Crystal record: In2BiAs (I-42d)

In2BiAs was modelled from In2PAs (I-42d) by replacing P by Bi.

How was it computed?
Our DFT code relaxed the cell in r2SCAN, with our DFT code's soft PAW datasets, plane waves to 500 eV, Gaussian smearing of 0.02 eV. A copy was also relaxed with PBEsol (our DFT code).

Computing times, on virtual CPUs of a shared AMD EPYC server
Method | k-points | One run
r2SCAN (our DFT code) | 5×5×5 | 82 s on 1 CPU
PBEsol (our DFT code) | 5×5×5 | 36 s on 1 CPU
rSCAN (VASP) | 5×5×5 | not given
HSE06 (VASP) | 3×3×3 | not given
One run is the wall time to compute the 8-atom cell from scratch, at fixed geometry with those k-points, plus any analysis of its bands, orbitals and charges, which differs between methods.

For the thermal conductivity, force constants were fitted to randomly displaced supercells, with k-meshes of their own, for the phonons' Boltzmann equation with three-phonon, four-phonon and isotope scattering. The crystal is perfect, ordered and at its 0 K volume, and conduction and scattering by electrons are left out. With r2SCAN or PBEsol, half of about 90 measured crystals came within a fifth and nine in ten within a factor of 2, not counting the softest and most anharmonic, for which no value is given. Where a gap was too narrow for Born charges, long-range dipole forces are left out, which in tests changed a value by up to about 10%. A random alloy can conduct several times less than an ordered one, and tens of times less if its masses differ widely. A learned potential lacks long-range dipole forces, and is typically 10 to 25% from DFT.

Where are the atoms?
The crystal is tetragonal (I-42d). Its primitive cell in POSCAR format:
In2BiAs
1.0
-3.2217 3.2217 6.3842
3.2217 -3.2217 6.3842
3.2217 3.2217 -6.3842
Bi As In
2 2 4
Direct
0.25 0.75 0.5
0.5 0.5 0
0.75 0.25 0.5
0 0 0
0.6566 0.625 0.5316
0.375 0.9066 0.0316
0.0934 0.125 0.4684
0.875 0.3434 0.9684

What does the calculation predict?
Method | Formation energy (eV/atom) | Volume per atom (Å³) | Mean lattice thermal conductivity at 300 K (W/(m K)) | Bulk modulus (GPa)
r2SCAN | −0.216 | 33.13 | 5.3 | n/a
PBEsol | −0.053 | 32.66 | 3.9 | 44

It has no band gap in r2SCAN.

What is known of its stability?
At 0 K, r2SCAN finds no imaginary vibration at the zone centre.